Relaxed structures: ZrTi6Ge4

In ZrTi6Ge4, one Ge atom in 12 (10-fold site) was replaced by Al or Si. All runs used one cell of 33 atoms, in which the atoms and the lattice relaxed.

ZrTi6Ge4 (C2/m), relaxed in r2SCAN:
{"group": "C2/m", "cell": {"a": 9.455, "b": 5.46, "c": 7.721, "beta": 114.08}, "sites": [["Ge", "4i", 0.1261, 0, 0.3784], ["Ge", "4i", 0.167, 0.5, 0.0012], ["Ti", "4i", 0.1029, 0.5, 0.312], ["Ti", "8j", 0.1455, 0.2515, 0.6881], ["Zr", "2a", 0, 0, 0]]}

ZrTi6Ge4 (C2/m), relaxed in PBEsol:
{"group": "C2/m", "cell": {"a": 9.346, "b": 5.397, "c": 7.683, "beta": 113.91}, "sites": [["Ge", "4i", 0.1259, 0, 0.3778], ["Ge", "4i", 0.1672, 0.5, 0.0017], ["Ti", "4i", 0.1025, 0.5, 0.3118], ["Ti", "8j", 0.1454, 0.2521, 0.6882], ["Zr", "2a", 0, 0, 0]]}

ZrTi6Ge4 (C2/m), relaxed in HSE06:
{"group": "C2/m", "cell": {"a": 9.434, "b": 5.451, "c": 7.693, "beta": 114.08}, "sites": [["Ge", "4i", 0.1258, 0, 0.3776], ["Ge", "4i", 0.1669, 0.5, 0.001], ["Ti", "4i", 0.1039, 0.5, 0.3138], ["Ti", "8j", 0.1454, 0.2508, 0.6864], ["Zr", "2a", 0, 0, 0]]}

Al substituting for Ge (10-fold site) in ZrTi6Ge4 (C2/m), 1 in 12, relaxed in r2SCAN:
33
Lattice="2.7336 -1.5783 -7.0443 -0.0029 -9.4832 0.0019 -8.2084 4.7391 -0.0038" pbc="T T T"
Ge -2.747 -4.737 -7.034
Ge 2.726 -4.736 -7.032
Ge 0.006 -0.003 -7.039
Ti -1.379 0.796 -4.853
Ti 1.361 -8.673 -4.841
Ti -2.726 -6.33 -4.843
Ti 1.348 -3.958 -4.833
Ti -4.109 -3.932 -4.835
Ti -1.364 -3.946 -4.844
Ti -5.476 -1.59 -4.846
Ti -0.02 -1.586 -4.843
Ti -4.092 0.781 -4.845
Ge -0.005 -6.323 -4.382
Ge -2.738 -1.578 -4.384
Al -5.476 3.162 -4.393
Ge -2.75 -4.751 -2.665
Ge -5.472 0.013 -2.667
Ge 0.012 -0.007 -2.673
Ti -1.368 -7.122 -2.198
Ti -5.473 -4.719 -2.195
Ti -0.011 -4.741 -2.196
Ti -6.831 -2.364 -2.201
Ti -4.111 -2.365 -2.198
Ti -1.371 -2.385 -2.199
Ti -2.727 0.002 -2.2
Ti -6.861 2.355 -2.197
Ti -4.084 2.358 -2.203
Ge 0 -6.325 -0.005
Zr -2.734 -4.74 -0.002
Ge -2.734 -1.582 -0.007
Zr -5.474 -0.006 -0.004
Zr -0.003 0.002 -0.024
Ge -5.474 3.16 -0.016

Al substituting for Ge (10-fold site) in ZrTi6Ge4 (C2/m), 1 in 12, relaxed in PBEsol:
33
Lattice="2.7029 -1.5605 -7.0258 -0.001 -9.3677 0.0006 -8.1111 4.6829 -0.0012" pbc="T T T"
Ge -2.713 -4.683 -7.011
Ge -5.413 0.006 -7.011
Ge 0.011 -0.006 -7.015
Ti 1.348 -8.56 -4.832
Ti -2.683 -6.258 -4.83
Ti -4.056 -3.876 -4.825
Ti -1.341 -3.897 -4.833
Ti 1.327 -3.917 -4.824
Ti -5.408 -1.575 -4.834
Ti -0.025 -1.572 -4.833
Ti -4.035 0.768 -4.831
Ti -1.364 0.787 -4.845
Ge -0.002 -6.247 -4.374
Ge -2.703 -1.559 -4.375
Al -5.409 3.123 -4.388
Ge -2.716 -4.692 -2.653
Ge -5.407 0.014 -2.653
Ge 0.012 -0.007 -2.665
Ti -1.356 -7.037 -2.191
Ti -5.406 -4.655 -2.185
Ti -0.009 -4.678 -2.187
Ti -1.35 -2.358 -2.191
Ti -6.746 -2.337 -2.191
Ti -4.065 -2.338 -2.188
Ti -2.696 0.008 -2.192
Ti -6.784 2.324 -2.186
Ti -4.034 2.329 -2.186
Ge 0.001 -6.251 -0.01
Zr -2.701 -4.681 -0.002
Ge -2.698 -1.56 -0.01
Zr -5.408 -0.005 -0.002
Zr -0.003 0.002 -0.03
Ge -5.414 3.126 -0.016

Al substituting for Ge (10-fold site) in ZrTi6Ge4 (C2/m), 1 in 12, relaxed in HSE06:
33
Lattice="2.6074 -1.5054 -6.9575 -0.105 -9.5336 0.0716 -8.0989 4.6759 -0.1432" pbc="T T T"
Ge -2.903 -4.714 -6.992
Ge 2.526 -4.662 -6.92
Ti -5.548 -1.58 -4.889
Ti -4.168 0.789 -4.89
Ti 1.14 -8.65 -4.758
Ti -2.872 -6.318 -4.819
Ti -4.254 -3.932 -4.756
Ti -1.511 -3.939 -4.818
Ti -0.143 -1.52 -4.83
Ti -1.484 0.857 -4.782
Ti 1.173 -3.883 -4.684
Al -5.498 3.174 -4.456
Ge -2.813 -1.574 -4.381
Ge -0.148 -6.31 -4.31
Ge -5.448 -0.045 -2.719
Ge 0.018 -0.01 -2.667
Ge -2.79 -4.793 -2.648
Ti -6.772 -2.475 -2.323
Ti -1.348 -2.432 -2.251
Ti -6.761 2.293 -2.258
Ti -4.001 2.31 -2.345
Ti -5.472 -4.825 -2.186
Ti -4.08 -2.418 -2.208
Ti -2.694 -0.05 -2.212
Ti -1.409 -7.175 -2.141
Ti -0.051 -4.791 -2.136
Ge -8.131 -1.698 -0.102
Zr -5.436 -0.066 -0.073
Ge -5.36 3.095 -0.104
Zr -2.766 -4.793 -0.002
Ge -2.7 -1.643 -0.03
Zr -0.006 0.003 -0.026
Ge -2.732 1.578 -0.049

Si substituting for Ge (10-fold site) in ZrTi6Ge4 (C2/m), 1 in 12, relaxed in r2SCAN:
33
Lattice="2.7286 -1.5754 -7.0347 0 -9.4521 0 -8.1858 4.7261 0" pbc="T T T"
Ge -2.723 -4.731 -7.029
Ge -5.45 -0.003 -7.029
Ge -0.013 0.007 -7.026
Zr -5.457 3.15 -7.006
Ti 1.386 -8.685 -4.832
Ti -2.757 -6.312 -4.84
Ti -4.116 -3.961 -4.839
Ti -1.354 -3.932 -4.836
Ti 1.372 -3.907 -4.839
Ti -5.457 -1.587 -4.836
Ti 0.029 -1.583 -4.832
Ti -4.098 0.818 -4.84
Ti -1.376 0.794 -4.83
Ge 0 -6.3 -4.373
Ge -2.729 -1.576 -4.373
Si -5.457 3.151 -4.367
Ge -2.72 -4.722 -2.662
Ge -5.457 -0.009 -2.662
Ge -0.008 0.005 -2.646
Ti -1.373 -7.09 -2.191
Ti -5.457 -4.725 -2.22
Ti 0.003 -4.714 -2.198
Ti -6.817 -2.369 -2.19
Ti -4.102 -2.372 -2.198
Ti -1.357 -2.364 -2.19
Ti -2.732 0.008 -2.191
Ti -6.822 2.362 -2.22
Ti -4.088 2.36 -2.227
Ge -0.002 -6.297 -0.006
Zr -2.73 -4.728 0
Ge -2.734 -1.576 -0.006
Zr -5.456 0.002 0
Ge -5.45 3.147 -0.018

Si substituting for Ge (10-fold site) in ZrTi6Ge4 (C2/m), 1 in 12, relaxed in PBEsol:
33
Lattice="2.6957 -1.5564 -7.0129 -0.0006 -9.3413 0.0005 -8.089 4.6702 -0.001" pbc="T T T"
Ge -2.694 -4.675 -7.004
Ge -5.388 -0.001 -7.005
Ge -0.011 0.006 -7.001
Zr -5.393 3.114 -6.988
Ti 1.371 -8.579 -4.819
Ti -2.724 -6.242 -4.826
Ti -4.071 -3.91 -4.825
Ti -1.337 -3.885 -4.825
Ti 1.35 -3.861 -4.825
Ti -5.394 -1.571 -4.825
Ti 0.025 -1.569 -4.819
Ti -4.046 0.808 -4.827
Ti -1.362 0.786 -4.819
Ge -0.001 -6.226 -4.364
Ge -2.698 -1.557 -4.365
Si -5.393 3.114 -4.358
Ge -5.393 -0.009 -2.65
Ge -2.689 -4.667 -2.65
Ge -0.007 0.004 -2.636
Ti -1.36 -7.009 -2.183
Ti -5.393 -4.666 -2.208
Ti 0.003 -4.655 -2.189
Ti -6.733 -2.344 -2.184
Ti -4.056 -2.346 -2.19
Ti -1.337 -2.338 -2.184
Ti -2.699 0.011 -2.184
Ti -6.745 2.332 -2.208
Ti -4.036 2.33 -2.214
Ge -0.002 -6.223 -0.01
Zr -2.697 -4.672 -0.001
Ge -2.701 -1.558 -0.01
Zr -5.392 0.001 -0.001
Ge -5.386 3.11 -0.02

Si substituting for Ge (10-fold site) in ZrTi6Ge4 (C2/m), 1 in 12, relaxed in HSE06:
33
Lattice="2.7231 -1.5722 -7.0048 -0.001 -9.4372 0.0005 -8.1713 4.7177 -0.001" pbc="T T T"
Zr -0.006 -6.296 -7.003
Ge -2.713 -4.723 -7
Zr -2.723 -1.566 -7.004
Ge -5.439 -0.009 -7.001
Ge -0.024 0.014 -6.997
Zr -5.444 3.143 -6.979
Ti 1.377 -8.68 -4.799
Ti -2.762 -6.294 -4.81
Ti -4.105 -3.964 -4.808
Ti -1.35 -3.922 -4.796
Ti 1.379 -3.9 -4.808
Ti -5.45 -1.589 -4.797
Ti 0.033 -1.572 -4.8
Ti -4.102 0.819 -4.811
Ti -1.379 0.796 -4.792
Ge -0.001 -6.289 -4.357
Ge -2.726 -1.574 -4.357
Si -5.448 3.145 -4.358
Ge -2.708 -4.711 -2.645
Ge -5.447 -0.018 -2.646
Ge -0.016 0.009 -2.631
Ti -1.368 -7.076 -2.19
Ti -5.448 -4.724 -2.234
Ti 0.006 -4.71 -2.199
Ti -6.809 -2.366 -2.19
Ti -4.09 -2.37 -2.199
Ti -1.357 -2.357 -2.189
Ti -2.728 0.003 -2.19
Ti -6.805 2.36 -2.234
Ti -4.085 2.359 -2.244
Ge -0.002 -6.287 -0.003
Ge -2.729 -1.574 -0.004
Ge -5.441 3.141 -0.022
